Tetragonal HfTiZr2Ta4Ge4 from first principles

This crystal was modelled from HfZrTa2Ge2 (I4mm) by making a 1 + 1 superlattice of Hf and Ti (001) planes.

Structure relaxed by r2SCAN in the program VASP. Also run on that structure: LDA (VASP). Relaxed separately: PBEsol (GPAW) and the machine-learned potential PET-MAD-S 1.6.

Computing times, on virtual CPUs of a shared AMD EPYC server
Method | k-points | One run
r2SCAN (VASP) | 8×8×2 | not given
r2SCAN (GPAW) | 8×8×2 | 2.6 min on 8 CPUs
PBEsol (GPAW) | 8×8×2 | 2 min on 8 CPUs
LDA (VASP) | 8×8×2 | not given
PET-MAD-S 1.6 | n/a | under 1 s on 1 CPU
One run is the wall time to compute the 12-atom cell from scratch, at fixed geometry with those k-points, plus any analysis of its bands, orbitals and charges, which differs between methods.

The density of states is a broadened average over interpolated bands, and can be 20% or more from the value at the Fermi level itself.

{"space_group": "P4mm (No. 99)", "abc_angstrom": [3.854, 3.854, 14.678], "angles": [90, 90, 90], "sites": [["Ge", "1a", 0, 0, 0.5385], ["Ge", "1b", 0.5, 0.5, 0.0418], ["Ge", "1a", 0, 0, 0.8102], ["Ge", "1b", 0.5, 0.5, 0.3163], ["Zr", "1b", 0.5, 0.5, 0.8523], ["Zr", "1a", 0, 0, 0.3542], ["Ti", "1b", 0.5, 0.5, 0.5034], ["Hf", "1a", 0, 0, 0.0009], ["Ta", "2c", 0, 0.5, 0.6734], ["Ta", "2c", 0, 0.5, 0.1778]]}

Property | r2SCAN | PBEsol | PET-MAD-S 1.6 | LDA
Formation energy (eV/atom) | −0.637 | −0.627 | −0.634 | n/a
Volume per atom (Å³) | 18.17 | 17.81 | 18.19 | n/a
Density of states within 0.4 eV of E_F (states/eV per atom) | 0.49 | 0.53 | n/a | 0.55

It has no band gap in r2SCAN.

At 0 K, PET-MAD-S 1.6 finds almost no stiffness against one strain.